Relaxed structures: Cd4Zn4Se7Te

In Cd4Zn4Se7Te, every Zn atom was replaced by Mg, Sn or Hg. Each began in the structure of Cd4Zn4Se7Te, and the atoms and the lattice relaxed within its symmetry.

Cd4Zn4Se7Te (Pmm2), relaxed in PBEsol (VASP):
{"group": "Pmm2", "cell": {"a": 4.173, "b": 8.315, "c": 11.928}, "sites": [["Cd", "2g", 0, 0.2387, 0.5073], ["Cd", "2g", 0, 0.2493, 0.9976], ["Se", "1a", 0, 0, 0.3622], ["Se", "1a", 0, 0, 0.8635], ["Se", "1b", 0, 0.5, 0.8626], ["Se", "2h", 0.5, 0.2458, 0.1315], ["Se", "2h", 0.5, 0.247, 0.6412], ["Te", "1b", 0, 0.5, 0.3649], ["Zn", "1c", 0.5, 0, 0.2499], ["Zn", "1c", 0.5, 0, 0.7543], ["Zn", "1d", 0.5, 0.5, 0.2366], ["Zn", "1d", 0.5, 0.5, 0.7508]]}

Cd4Sn4Se7Te (Pmm2), held on the lattice of Cd4Zn4Se7Te, relaxed in PBEsol (VASP):
{"group": "Pmm2", "cell": {"a": 4.174, "b": 8.319, "c": 11.919}, "sites": [["Cd", "2g", 0, 0.1817, 0.9902], ["Cd", "2g", 0, 0.315, 0.4978], ["Se", "1a", 0, 0, 0.4838], ["Se", "1a", 0, 0, 0.8159], ["Se", "1b", 0, 0.5, 0.9764], ["Se", "2h", 0.5, 0.1775, 0.1233], ["Se", "2h", 0.5, 0.3205, 0.6286], ["Sn", "1c", 0.5, 0, 0.3166], ["Sn", "1c", 0.5, 0, 0.6594], ["Sn", "1d", 0.5, 0.5, 0.1408], ["Sn", "1d", 0.5, 0.5, 0.8152], ["Te", "1b", 0, 0.5, 0.3119]]}
